Relaxed structures: LaNiGe

Films of LaNiGe with (100) faces were cut to different thicknesses. Each has the bulk's composition, and bare surfaces. Indices refer to the conventional cell of the ordered crystal (P4/nmm). The in-plane lattice was held at the bulk's, and all atoms relaxed.

LaNiGe (P4/nmm), relaxed in PBEsol (VASP):
{"group": "P4/nmm", "origin": 2, "cell": {"a": 4.218, "c": 6.792}, "sites": [["Ge", "2c", 0.25, 0.25, 0.1811], ["La", "2c", 0.25, 0.25, 0.6905], ["Ni", "2a", 0.25, 0.75, 0]]}

The (100) surface of LaNiGe (P4/nmm), 4.2 Å film, relaxed in r2SCAN (VASP):
6
Lattice="4.2713 0 0 0 6.8821 0 0 0 15.1093" pbc="T T F"
La 2.136 2.131 6.389
Ge 2.136 5.435 6.649
Ni 0 6.545 6.899
Ni 2.136 0.337 8.211
Ge 0 1.447 8.461
La 0 4.751 8.72

The (100) surface of LaNiGe (P4/nmm), 4.2 Å film, relaxed in PBEsol (VASP):
6
Lattice="4.2172 0 0 0 6.7937 0 0 0 15.1093" pbc="T T F"
La 2.109 2.046 6.432
Ge 2.109 5.417 6.581
Ni 0 6.547 6.801
Ni 2.109 0.247 8.308
Ge 0 1.377 8.528
La 0 4.748 8.678

The (100) surface of LaNiGe (P4/nmm), 6.3 Å film, relaxed in r2SCAN (VASP):
9
Lattice="4.2713 0 0 0 6.8821 0 0 0 17.2186" pbc="T T F"
La 2.136 1.922 6.342
Ge 2.136 5.696 6.522
Ni 0 6.818 6.814
Ni 2.136 0.193 8.609
Ge 0 1.505 8.609
La 0 4.729 8.609
Ni 0 6.818 10.404
Ge 2.136 5.696 10.697
La 2.136 1.922 10.877

The (100) surface of LaNiGe (P4/nmm), 6.3 Å film, relaxed in PBEsol (VASP):
9
Lattice="4.2172 0 0 0 6.7937 0 0 0 17.2186" pbc="T T F"
La 2.109 1.936 6.373
Ge 2.109 5.603 6.532
Ni 0 6.731 6.813
Ni 2.109 0.165 8.609
Ge 0 1.487 8.609
La 0 4.649 8.609
Ni 0 6.731 10.406
Ge 2.109 5.603 10.687
La 2.109 1.936 10.845

The (100) surface of LaNiGe (P4/nmm), 8.4 Å film, relaxed in r2SCAN (VASP):
12
Lattice="4.2713 0 0 0 6.8821 0 0 0 19.3278" pbc="T T F"
La 2.136 1.841 6.361
Ge 2.136 5.627 6.446
Ni 0 6.76 6.79
Ni 2.136 0.068 8.492
La 0 4.714 8.515
Ge 0 1.327 8.666
Ge 2.136 5.555 10.662
La 2.136 2.168 10.813
Ni 0 6.814 10.836
Ni 2.136 0.122 12.537
Ge 0 1.255 12.882
La 0 5.041 12.967

The (100) surface of LaNiGe (P4/nmm), 8.4 Å film, relaxed in PBEsol (VASP):
12
Lattice="4.2172 0 0 0 6.7937 0 0 0 19.3278" pbc="T T F"
La 2.109 1.853 6.409
Ge 2.109 5.546 6.472
Ni 0 6.678 6.811
Ni 2.109 0.048 8.529
La 0 4.619 8.531
Ge 0 1.313 8.686
Ge 2.109 5.48 10.642
La 2.109 2.174 10.797
Ni 0 6.746 10.798
Ni 2.109 0.116 12.517
Ge 0 1.247 12.856
La 0 4.94 12.919

The (100) surface of LaNiGe (P4/nmm), 10.5 Å film, relaxed in r2SCAN (VASP):
15
Lattice="4.2713 0 0 0 6.8821 0 0 0 21.4371" pbc="T T F"
La 2.136 1.882 6.347
Ge 2.136 5.65 6.481
Ni 0 6.755 6.748
Ni 2.136 0.111 8.539
Ge 0 1.362 8.594
La 0 4.772 8.58
Ni 0 0.08 10.719
La 2.136 2.183 10.719
Ge 2.136 5.731 10.719
Ge 0 1.362 12.843
Ni 2.136 0.111 12.898
La 0 4.772 12.857
Ni 0 6.755 14.689
Ge 2.136 5.65 14.956
La 2.136 1.882 15.09

The (100) surface of LaNiGe (P4/nmm), 10.5 Å film, relaxed in PBEsol (VASP):
15
Lattice="4.2172 0 0 0 6.7937 0 0 0 21.4371" pbc="T T F"
La 2.109 1.892 6.404
Ge 2.109 5.563 6.514
Ni 0 6.67 6.778
Ni 2.109 0.097 8.571
Ge 0 1.35 8.624
La 0 4.679 8.611
Ni 0 0.08 10.719
La 2.109 2.201 10.719
Ge 2.109 5.649 10.719
Ge 0 1.35 12.813
La 0 4.679 12.826
Ni 2.109 0.097 12.866
Ni 0 6.67 14.659
Ge 2.109 5.563 14.923
La 2.109 1.892 15.033
